Relaxed structures: TiAu

In TiAu, every Au atom was replaced by Cu or Pt. Each began in the structure of TiAu, and the atoms and the lattice relaxed within its symmetry.

TiAu (Pmma), spin-polarized, relaxed in PBE (VASP):
{"group": "Pmma", "cell": {"a": 4.63, "b": 2.988, "c": 4.943}, "sites": [["Au", "2f", 0.25, 0.5, 0.3201], ["Ti", "2e", 0.25, 0, 0.8139]]}

TiPt (Pmma), relaxed in PBE (VASP):
{"group": "Pmma", "cell": {"a": 4.628, "b": 2.776, "c": 4.878}, "sites": [["Pt", "2f", 0.25, 0.5, 0.3115], ["Ti", "2e", 0.25, 0, 0.8021]]}

TiPt (Pmma), held on the lattice of TiAu, relaxed in PBE (VASP):
{"group": "Pmma", "cell": {"a": 4.63, "b": 2.988, "c": 4.943}, "sites": [["Pt", "2f", 0.25, 0.5, 0.3101], ["Ti", "2e", 0.25, 0, 0.7895]]}
